Crystal record: MnSnSb (Fddd)

The starting structure is that of TiSnSb (Fddd), with Ti replaced by Mn.

VASP relaxed the atoms and the lattice in PBE, with PBE PAW potentials (Mn_pv, Sn_d, Sb), a 520 eV cutoff, Gaussian smearing of 0.1 eV and 6×6×6 k-points along the computed cell's own vectors. The spins are collinear and spin–orbit coupling is left out, so no moment has an orbital part. An atom's moment is the part within a sphere round it, so the atoms' moments needn't add up to the cell's. In a test, such moments on V to Ni lay typically 0.2 to 0.4 μB from measured ordered moments. In a test, a search of spin orders like the one below ended with antiparallel spins for three in four known antiferromagnets, and with parallel ones for seven in eight ferromagnets.

Computing times, on virtual CPUs of a shared server
Method | k-points | Work | Runs | Total CPU time
PBE (VASP) | 6×6×6 | 1 cell of 12 atoms, relaxed | 6 | 5.4 h
A total includes any relaxation, mostly from another method's geometry, and further runs for band edges, spin states, other properties or references, whose cells and meshes can differ.

The PBE formation energy is against the pure elements, each relaxed by the same method, and has no fitted corrections. In a test on known compounds, such values lay typically 0.05 eV per atom from measured enthalpies, and over 0.18 in one case of ten.

The crystal is orthorhombic, Fddd (No. 70, origin choice 1), with a = 5.376 Å, b = 9.603 Å, c = 19.167 Å. These and the sites are of the conventional cell, and the computed one has 12 atoms.

Element | Site | Position | Spin moment in PBE (μB)
Mn | 16g | 0, 0, 0.1261 | 2.86
Sn | 16f | 0, 0.1659, 0 | −0.09
Sb | 16g | 0, 0, 0.4205 | −0.08

Net spin moment of the 12-atom cell: PBE gives 10.64 μB
Formation energy: PBE gives 0.039 eV/atom
Volume: PBE gives 20.62 Å³ per atom

In PBE the state given has parallel spins, and no gap or one of under 0.1 eV. Its spins started with sizes of 4 μB on Mn. The crystal was first relaxed from a start with parallel spins, and two other patterns of signs were then tried at that geometry. The first state is the one given. The nearest other had antiparallel spins that cancel, and lay 33 meV per atom of Mn above it. An order that wasn't tried may lie lower. The relaxation kept the symmetry of the atoms and their starting spins. Any distortions of under 0.02 Å were then averaged out.

As the formation energy is positive, the crystal is unstable against its elements in this method.